Relaxed structures: GeSiC2

Biaxial strain was applied to GeSiC2 in the (001) plane. Positive strain is tensile. The atoms and the rest of the lattice relaxed, so that the only stress is the imposed one.

GeSiC2 (P-4m2), -0.75% biaxial strain in the (001) plane, relaxed in PBE (VASP):
{"group": "P-4m2", "cell": {"a": 3.154, "c": 4.508}, "sites": [["C", "2g", 0, 0.5, 0.7358], ["Ge", "1a", 0, 0, 0], ["Si", "1c", 0.5, 0.5, 0.5]]}

GeSiC2 (P-4m2), -1.5% biaxial strain in the (001) plane, relaxed in PBE (VASP):
{"group": "P-4m2", "cell": {"a": 3.13, "c": 4.53}, "sites": [["C", "2g", 0, 0.5, 0.736], ["Ge", "1a", 0, 0, 0], ["Si", "1c", 0.5, 0.5, 0.5]]}

GeSiC2 (P-4m2), -2.25% biaxial strain in the (001) plane, relaxed in PBE (VASP):
{"group": "P-4m2", "cell": {"a": 3.107, "c": 4.552}, "sites": [["C", "2g", 0, 0.5, 0.7362], ["Ge", "1a", 0, 0, 0], ["Si", "1c", 0.5, 0.5, 0.5]]}

GeSiC2 (P-4m2), -2.25% biaxial strain in the (001) plane, other dimensions held, relaxed in PBE (VASP):
{"group": "P-4m2", "cell": {"a": 3.107, "c": 4.484}, "sites": [["C", "2g", 0, 0.5, 0.736], ["Ge", "1a", 0, 0, 0], ["Si", "1c", 0.5, 0.5, 0.5]]}
